Relaxed structures: Ti3NbAl2C2

In Ti3NbAl2C2, one Nb atom in 4 was replaced by Zr or Hf. All runs used one cell of 32 atoms, in which the atoms and the lattice relaxed.

Ti3NbAl2C2 (P3m1), relaxed in r2SCAN (VASP):
{"group": "P3m1", "cell": {"a": 3.06, "c": 13.822}, "sites": [["Al", "1a", 0, 0, 0.2482], ["Al", "1b", "1/3", "2/3", 0.7533], ["C", "1c", "2/3", "1/3", 0.0007], ["C", "1c", "2/3", "1/3", 0.4952], ["Nb", "1a", 0, 0, 0.5888], ["Ti", "1a", 0, 0, 0.9168], ["Ti", "1b", "1/3", "2/3", 0.0839], ["Ti", "1b", "1/3", "2/3", 0.4132]]}

Zr substituting for Nb in Ti3NbAl2C2 (P3m1), 1 in 4, relaxed in r2SCAN (VASP):
{"group": "P3m1", "cell": {"a": 6.157, "c": 13.835}, "sites": [["Al", "1a", 0, 0, 0.752], ["Al", "1b", "1/3", "2/3", 0.2483], ["Al", "3d", 0.345, 0.1725, 0.2439], ["Al", "3d", 0.5003, 0.0006, 0.7524], ["C", "1c", "2/3", "1/3", 0.5061], ["C", "1c", "2/3", "1/3", 0.998], ["C", "3d", 0.1665, 0.3331, 0.9989], ["C", "3d", 0.169, 0.338, 0.5072], ["Nb", "3d", 0.0001, 0.5001, 0.4136], ["Ti", "1a", 0, 0, 0.0831], ["Ti", "1b", "1/3", "2/3", 0.5892], ["Ti", "1b", "1/3", "2/3", 0.9156], ["Ti", "3d", 0.3327, 0.1664, 0.9158], ["Ti", "3d", 0.3332, 0.1666, 0.5873], ["Ti", "3d", 0.5001, 0.0002, 0.0813], ["Zr", "1a", 0, 0, 0.4066]]}

Zr substituting for Nb in Ti3NbAl2C2 (P3m1), 1 in 4, relaxed in PBEsol (GPAW):
{"group": "P3m1", "cell": {"a": 6.12, "c": 13.758}, "sites": [["Al", "1a", 0, 0, 0.752], ["Al", "1b", "1/3", "2/3", 0.2482], ["Al", "3d", 0.3436, 0.1718, 0.244], ["Al", "3d", 0.5003, 0.0005, 0.7525], ["C", "1c", "2/3", "1/3", 0.5054], ["C", "1c", "2/3", "1/3", 0.9982], ["C", "3d", 0.1665, 0.333, 0.999], ["C", "3d", 0.1688, 0.3377, 0.5064], ["Nb", "3d", 0.0004, 0.5002, 0.4142], ["Ti", "1a", 0, 0, 0.0826], ["Ti", "1b", "1/3", "2/3", 0.5889], ["Ti", "1b", "1/3", "2/3", 0.9161], ["Ti", "3d", 0.3329, 0.1664, 0.9163], ["Ti", "3d", 0.3333, 0.1666, 0.587], ["Ti", "3d", 0.5001, 0.0001, 0.0811], ["Zr", "1a", 0, 0, 0.4074]]}

Hf substituting for Nb in Ti3NbAl2C2 (P3m1), 1 in 4, relaxed in r2SCAN (VASP):
{"group": "P3m1", "cell": {"a": 6.15, "c": 13.82}, "sites": [["Al", "1a", 0, 0, 0.7519], ["Al", "1b", "1/3", "2/3", 0.248], ["Al", "3d", 0.3416, 0.1708, 0.2446], ["Al", "3d", 0.5, 0, 0.7522], ["C", "1c", "2/3", "1/3", 0.5058], ["C", "1c", "2/3", "1/3", 0.9984], ["C", "3d", 0.1666, 0.3332, 0.999], ["C", "3d", 0.1681, 0.3363, 0.5063], ["Hf", "1a", 0, 0, 0.4086], ["Nb", "3d", 0.5, 0.0001, 0.4129], ["Ti", "1a", 0, 0, 0.083], ["Ti", "1b", "1/3", "2/3", 0.5883], ["Ti", "1b", "1/3", "2/3", 0.9157], ["Ti", "3d", 0, 0.5, 0.0818], ["Ti", "3d", 0.333, 0.1665, 0.916], ["Ti", "3d", 0.3334, 0.1667, 0.5872]]}

Hf substituting for Nb in Ti3NbAl2C2 (P3m1), 1 in 4, relaxed in PBEsol (GPAW):
{"group": "P3m1", "cell": {"a": 6.116, "c": 13.746}, "sites": [["Al", "1a", 0, 0, 0.752], ["Al", "1b", "1/3", "2/3", 0.248], ["Al", "3d", 0.3416, 0.1708, 0.2444], ["Al", "3d", 0.5001, 0.0002, 0.7523], ["C", "1c", "2/3", "1/3", 0.5052], ["C", "1c", "2/3", "1/3", 0.9986], ["C", "3d", 0.1666, 0.3332, 0.9991], ["C", "3d", 0.1684, 0.3369, 0.506], ["Hf", "1a", 0, 0, 0.4083], ["Nb", "3d", 0.0002, 0.5001, 0.4137], ["Ti", "1a", 0, 0, 0.0826], ["Ti", "1b", "1/3", "2/3", 0.5883], ["Ti", "1b", "1/3", "2/3", 0.9161], ["Ti", "3d", 0.0001, 0.5, 0.0815], ["Ti", "3d", 0.3331, 0.1665, 0.9164], ["Ti", "3d", 0.3334, 0.1667, 0.5869]]}
